Crystal record: TaNbP2 (Pmma)

TaNbP2 was modelled from TaNbN2 (Pmma; itself made from NbN by substitution) by replacing N by P.

How was it computed?
The DFT code relaxed the cell in PBEsol, with the DFT code's soft PAW datasets, plane waves to 420 eV, Gaussian smearing of 0.1 eV. A copy was also relaxed with r2SCAN+SOC and the machine-learned potential SevenNet-l3i5.

Computing times, on virtual CPUs of a shared Intel Xeon (Granite Rapids) server
Method | k-points | One run
PBEsol | 6×10×6 | 59 s on 1 CPU
r2SCAN+SOC | 6×10×6 | 85 s on 8 CPUs
SevenNet-l3i5 | n/a | under 1 s on 1 CPU
One run is the wall time to compute the 8-atom cell from scratch, at fixed geometry with those k-points, plus any analysis of its bands, orbitals and charges, which differs between methods.

A machine-learned potential finds that this structure, once disturbed, distorts and gains at least 57 meV per atom. The density of states is a broadened average over interpolated bands, and can be 20% or more from the value at the Fermi level itself. The formation energy's elemental references include orthorhombic P.

Where are the atoms?
{"space_group": "Pmma (No. 51)", "abc_angstrom": [6.43, 3.359, 5.822], "angles": [90, 90, 90], "sites": [["P", "2a", 0, 0, 0], ["P", "2d", 0, 0.5, 0.5], ["Nb", "2f", 0.25, 0.5, 0.1653], ["Ta", "2e", 0.25, 0, 0.6687]]}

What does the calculation predict?
Formation energy (eV/atom): PBEsol gives −0.648, r2SCAN+SOC gives −0.627, SevenNet-l3i5 gives −0.618
Volume per atom (Å³): PBEsol gives 15.72, r2SCAN+SOC gives 16.09, SevenNet-l3i5 gives 16.10
Bulk modulus (GPa): PBEsol gives 194, SevenNet-l3i5 gives 160
Density of states at E_F (states/eV per atom): PBEsol gives 0.58, r2SCAN+SOC gives 0.56
Shear modulus (GPa): PBEsol gives 68, SevenNet-l3i5 gives 40
Debye temperature from elasticity (K): PBEsol gives 369, SevenNet-l3i5 gives 286

It has no band gap in PBEsol, and the states at the Fermi level are mainly Nb d and Ta d.

What is known of its stability?
At 0 K, PBEsol finds it unstable, with imaginary vibration at the zone centre (down to 43i cm⁻¹).